Relaxed structures: La2Zn3Ga4Sn

In La2Zn3Ga4Sn, one La atom in 6 was replaced by Ce or Lu. All runs used one cell of 30 atoms, in which the atoms and the lattice relaxed.

La2Zn3Ga4Sn (C222), relaxed in r2SCAN:
{"group": "C222", "cell": {"a": 6.207, "b": 6.216, "c": 10.684}, "sites": [["Ga", "2c", 0, 0.5, 0.5], ["Ga", "2d", 0, 0, 0.5], ["Ga", "4k", 0.25, 0.25, 0.1486], ["La", "4k", 0.25, 0.25, 0.7391], ["Sn", "2b", 0, 0.5, 0], ["Zn", "2a", 0, 0, 0], ["Zn", "4k", 0.25, 0.25, 0.3762]]}

La2Zn3Ga4Sn (C222), relaxed in PBEsol:
{"group": "C222", "cell": {"a": 6.141, "b": 6.152, "c": 10.605}, "sites": [["Ga", "2c", 0, 0.5, 0.5], ["Ga", "2d", 0, 0, 0.5], ["Ga", "4k", 0.25, 0.25, 0.1496], ["La", "4k", 0.25, 0.25, 0.7405], ["Sn", "2b", 0, 0.5, 0], ["Zn", "2a", 0, 0, 0], ["Zn", "4k", 0.25, 0.25, 0.3764]]}

La2Zn3Ga4Sn (C222), relaxed in HSEsol:
{"group": "C222", "cell": {"a": 6.136, "b": 6.147, "c": 10.673}, "sites": [["Ga", "2c", 0, 0.5, 0.5], ["Ga", "2d", 0, 0, 0.5], ["Ga", "4k", 0.25, 0.25, 0.1486], ["La", "4k", 0.25, 0.25, 0.7407], ["Sn", "2b", 0, 0.5, 0], ["Zn", "2a", 0, 0, 0], ["Zn", "4k", 0.25, 0.25, 0.3749]]}

La2Zn3Ga4Sn (C222), relaxed in HSE06:
{"group": "C222", "cell": {"a": 6.213, "b": 6.223, "c": 10.796}, "sites": [["Ga", "2c", 0, 0.5, 0.5], ["Ga", "2d", 0, 0, 0.5], ["Ga", "4k", 0.25, 0.25, 0.1484], ["La", "4k", 0.25, 0.25, 0.7404], ["Sn", "2b", 0, 0.5, 0], ["Zn", "2a", 0, 0, 0], ["Zn", "4k", 0.25, 0.25, 0.3748]]}

Lu substituting for La in La2Zn3Ga4Sn (C222), 1 in 6, relaxed in r2SCAN:
30
Lattice="4.3657 4.3718 0 -4.3468 8.7247 0 0 0 10.6845" pbc="T T T"
Zn -0.006 0.018 0.001
Sn 2.172 2.202 0.012
Zn 0.012 4.348 0.001
Sn -2.17 6.545 0.013
Sn 2.2 6.535 0.012
Zn 0.013 8.731 0.013
Ga -2.123 4.325 1.594
Ga 2.186 4.369 1.603
Ga -2.218 8.765 1.594
La 0.006 6.556 2.773
La 0.019 10.906 2.773
Lu 0.003 2.183 2.94
Zn -2.142 4.332 4.002
Zn 2.186 4.369 3.99
Zn -2.199 8.758 4.002
Ga 2.157 2.202 5.33
Ga 0.022 4.341 5.333
Ga 4.35 4.396 5.333
Ga -2.17 6.545 5.312
Ga 2.216 6.535 5.33
Ga 0.013 8.731 5.313
Zn 0.009 6.548 6.648
Zn 0.016 10.914 6.648
Zn 0.003 2.183 6.686
La 2.186 4.369 7.901
La -2.165 8.725 7.89
La 2.19 8.737 7.89
Ga 0.003 2.183 9.098
Ga 0.011 6.553 9.089
Ga 0.015 10.909 9.089

Lu substituting for La in La2Zn3Ga4Sn (C222), 1 in 6, relaxed in PBEsol:
30
Lattice="4.3244 4.3254 0 -4.3046 8.6312 0 0 0 10.6135" pbc="T T T"
Zn -0.005 0.014 0.001
Sn 2.158 2.178 0.008
Zn 0.012 4.305 0.001
Sn -2.149 6.475 0.014
Sn 2.172 6.466 0.008
Zn 0.013 8.638 0.016
Ga -2.107 4.281 1.596
Ga 2.165 4.322 1.605
Ga -2.192 8.669 1.596
La 0.006 6.484 2.743
La 0.02 10.791 2.743
Lu 0.003 2.159 2.859
Zn -2.123 4.286 3.98
Zn 2.165 4.322 3.971
Zn -2.175 8.664 3.98
Ga 2.14 2.177 5.3
Ga 0.02 4.297 5.3
Ga 4.311 4.347 5.3
Ga -2.149 6.475 5.278
Ga 2.191 6.467 5.3
Ga 0.013 8.638 5.278
Zn 0.003 2.159 6.643
Zn 0.007 6.48 6.606
Zn 0.019 10.795 6.606
La -2.153 4.317 7.851
La 2.165 4.322 7.86
La -2.145 8.634 7.851
Ga 0.003 2.159 9.031
Ga 0.007 6.485 9.017
Ga 0.019 10.791 9.017

Lu substituting for La in La2Zn3Ga4Sn (C222), 1 in 6, relaxed in HSEsol:
30
Lattice="4.3247 4.3209 0 -4.3084 8.6255 0 0 0 10.6752" pbc="T T T"
Zn -0.005 0.014 0.002
Sn 2.158 2.175 0.005
Zn 0.01 4.301 0.002
Sn -2.151 6.47 0.014
Sn 2.172 6.462 0.005
Zn 0.011 8.631 0.015
Ga -2.113 4.277 1.596
Ga 2.165 4.318 1.601
Ga -2.19 8.664 1.596
La 0.002 6.479 2.757
La 0.02 10.783 2.757
Lu 0.003 2.158 2.883
Zn -2.126 4.283 3.99
Zn 2.165 4.318 3.978
Zn -2.177 8.658 3.99
Ga 2.143 2.176 5.332
Ga 0.02 4.297 5.33
Ga 4.31 4.34 5.33
Ga -2.151 6.47 5.31
Ga 2.187 6.46 5.332
Ga 0.011 8.631 5.31
Zn 0.003 2.158 6.692
Zn 0.004 6.475 6.661
Zn 0.017 10.787 6.661
La 2.165 4.318 7.904
La -2.147 8.627 7.897
La 2.169 8.635 7.897
Ga 0.003 2.158 9.091
Ga 0.005 6.477 9.083
Ga 0.017 10.785 9.083

Lu substituting for La in La2Zn3Ga4Sn (C222), 1 in 6, relaxed in HSE06:
30
Lattice="4.3777 4.378 0 -4.3601 8.7385 0 0 0 10.795" pbc="T T T"
Zn -0.004 0.016 0.001
Sn 2.183 2.205 0.006
Zn 0.01 4.357 0.001
Sn 2.2 6.545 0.006
Sn -2.177 6.555 0.013
Zn 0.012 8.744 0.014
Ga -2.138 4.333 1.608
Ga 2.192 4.375 1.618
Ga -2.216 8.778 1.608
La 0.003 6.564 2.79
La 0.021 10.924 2.79
Lu 0.003 2.186 2.931
Zn -2.152 4.34 4.031
Zn 2.192 4.375 4.023
Zn -2.202 8.77 4.031
Ga 2.171 2.203 5.392
Ga 0.019 4.355 5.391
Ga 4.364 4.395 5.391
Ga 2.213 6.547 5.392
Ga -2.177 6.555 5.368
Ga 0.012 8.744 5.369
Zn 0.004 6.561 6.737
Zn 0.02 10.927 6.737
Zn 0.003 2.186 6.767
La 2.192 4.375 7.988
La -2.172 8.739 7.984
La 2.196 8.749 7.984
Ga 0.003 2.186 9.195
Ga 0.007 6.562 9.187
Ga 0.017 10.927 9.187
